Relaxed structures: BaMg2AgZn

Films of BaMg2AgZn with (100) faces were cut to different thicknesses. Each has the bulk's composition, and bare surfaces. The in-plane lattice was held at the bulk's, and all atoms relaxed.

BaMg2AgZn (I4mm), relaxed in r2SCAN+SOC:
{"group": "I4mm", "cell": {"a": 4.596, "c": 12.437}, "sites": [["Ag", "2a", 0, 0, 0.6145], ["Ba", "2a", 0, 0, 0.0006], ["Mg", "4b", 0, 0.5, 0.2533], ["Zn", "2a", 0, 0, 0.3884]]}

The (100) surface of BaMg2AgZn (I4mm), 4.6 Å film, relaxed in r2SCAN:
10
Lattice="12.447 0 0 0 4.5961 0 0 0 15.2801" pbc="T T F"
Ba 6.205 2.298 6.188
Mg 9.689 0 6.585
Mg 2.85 0 6.658
Zn 11.183 2.298 6.921
Ag 1.318 2.298 6.987
Ag 7.541 0 8.293
Zn 4.959 0 8.359
Mg 9.073 2.298 8.622
Mg 3.465 2.298 8.695
Ba 12.429 0 9.092

The (100) surface of BaMg2AgZn (I4mm), 4.6 Å film, relaxed in PBEsol:
10
Lattice="12.2069 0 0 0 4.5565 0 0 0 15.2801" pbc="T T F"
Ba 6.072 2.278 6.294
Mg 9.465 0 6.537
Mg 2.817 0 6.628
Zn 10.971 2.278 6.842
Ag 1.317 2.278 6.934
Ag 7.42 0 8.346
Zn 4.867 0 8.438
Mg 3.362 2.278 8.743
Mg 8.921 2.278 8.652
Ba 12.176 0 8.986

The (100) surface of BaMg2AgZn (I4mm), 4.6 Å film, relaxed in r2SCAN+SOC:
10
Lattice="12.4383 0 0 0 4.5954 0 0 0 15.2801" pbc="T T F"
Ba 6.201 2.298 6.188
Mg 9.682 0 6.586
Mg 2.846 0 6.657
Zn 11.176 2.298 6.922
Ag 1.317 2.298 6.988
Ag 7.537 0 8.292
Zn 4.957 0 8.359
Mg 9.065 2.298 8.623
Mg 3.463 2.298 8.695
Ba 12.42 0 9.092

The (100) surface of BaMg2AgZn (I4mm), 6.8 Å film, relaxed in r2SCAN:
15
Lattice="12.447 0 0 0 4.5961 0 0 0 17.5603" pbc="T T F"
Mg 3.044 0 6.622
Ag 1.386 2.298 6.555
Ba 6.176 2.298 6.578
Zn 11.163 2.298 6.635
Mg 9.501 0 6.697
Ba 0.074 0 8.78
Zn 4.834 0 8.78
Ag 7.606 0 8.78
Mg 3.167 2.298 8.78
Mg 9.287 2.298 8.78
Mg 3.044 0 10.938
Mg 9.501 0 10.863
Zn 11.163 2.298 10.926
Ag 1.386 2.298 11.005
Ba 6.176 2.298 10.982

The (100) surface of BaMg2AgZn (I4mm), 6.8 Å film, relaxed in PBEsol:
15
Lattice="12.2069 0 0 0 4.5565 0 0 0 17.5603" pbc="T T F"
Mg 2.977 0 6.601
Ag 1.366 2.278 6.584
Ba 6.058 2.278 6.618
Zn 10.957 2.278 6.63
Mg 9.296 0 6.651
Ba 0.051 0 8.78
Zn 4.766 0 8.78
Ag 7.469 0 8.78
Mg 3.11 2.278 8.78
Mg 9.118 2.278 8.78
Mg 9.296 0 10.909
Ba 6.058 2.278 10.942
Zn 10.957 2.278 10.93
Mg 2.977 0 10.959
Ag 1.366 2.278 10.976

The (100) surface of BaMg2AgZn (I4mm), 6.8 Å film, relaxed in r2SCAN+SOC:
15
Lattice="12.4383 0 0 0 4.5954 0 0 0 17.5603" pbc="T T F"
Mg 3.041 0 6.621
Ag 1.386 2.298 6.556
Ba 6.172 2.298 6.577
Zn 11.156 2.298 6.634
Mg 9.493 0 6.696
Ba 0.074 0 8.78
Zn 4.832 0 8.78
Ag 7.602 0 8.78
Mg 3.165 2.298 8.78
Mg 9.28 2.298 8.78
Mg 3.041 0 10.939
Mg 9.493 0 10.864
Zn 11.156 2.298 10.926
Ag 1.386 2.298 11.004
Ba 6.172 2.298 10.983

The (100) surface of BaMg2AgZn (I4mm), 9.1 Å film, relaxed in r2SCAN:
20
Lattice="12.447 0 0 0 4.5961 0 0 0 19.8404" pbc="T T F"
Ba 6.198 2.298 6.458
Mg 3.009 0 6.649
Mg 9.489 0 6.608
Ag 1.368 2.298 6.65
Zn 11.191 2.298 6.679
Zn 4.88 0 8.672
Ag 7.632 0 8.66
Mg 3.159 2.298 8.833
Mg 9.333 2.298 8.845
Ba 0.008 0 8.921
Ba 6.231 2.298 10.919
Mg 3.109 0 10.995
Mg 9.383 0 11.007
Ag 1.408 2.298 11.18
Zn 11.104 2.298 11.168
Zn 4.967 0 13.161
Ag 7.591 0 13.19
Mg 3.266 2.298 13.232
Mg 9.232 2.298 13.192
Ba 12.421 0 13.383

The (100) surface of BaMg2AgZn (I4mm), 9.1 Å film, relaxed in PBEsol:
20
Lattice="12.2069 0 0 0 4.5565 0 0 0 19.8404" pbc="T T F"
Ba 6.07 2.278 6.527
Mg 2.956 0 6.64
Mg 9.298 0 6.599
Ag 1.362 2.278 6.667
Zn 10.986 2.278 6.68
Zn 4.795 0 8.712
Ag 7.475 0 8.681
Mg 9.141 2.278 8.834
Ba 0.003 0 8.905
Mg 3.094 2.278 8.852
Ba 6.106 2.278 10.935
Mg 3.038 0 11.006
Mg 9.197 0 10.988
Zn 10.899 2.278 11.128
Ag 1.372 2.278 11.159
Zn 4.882 0 13.161
Ag 7.465 0 13.174
Mg 3.195 2.278 13.241
Mg 9.06 2.278 13.2
Ba 12.173 0 13.313

The (100) surface of BaMg2AgZn (I4mm), 9.1 Å film, relaxed in r2SCAN+SOC:
20
Lattice="12.4383 0 0 0 4.5954 0 0 0 19.8404" pbc="T T F"
Ba 6.193 2.298 6.457
Mg 3.006 0 6.648
Mg 9.482 0 6.608
Ag 1.368 2.298 6.651
Zn 11.184 2.298 6.679
Zn 4.878 0 8.672
Ag 7.627 0 8.66
Mg 3.156 2.298 8.834
Mg 9.326 2.298 8.845
Ba 0.008 0 8.921
Ba 6.227 2.298 10.919
Mg 3.107 0 10.996
Mg 9.375 0 11.006
Ag 1.408 2.298 11.181
Zn 11.097 2.298 11.169
Zn 4.964 0 13.161
Ag 7.587 0 13.189
Mg 3.263 2.298 13.232
Mg 9.225 2.298 13.193
Ba 12.412 0 13.383
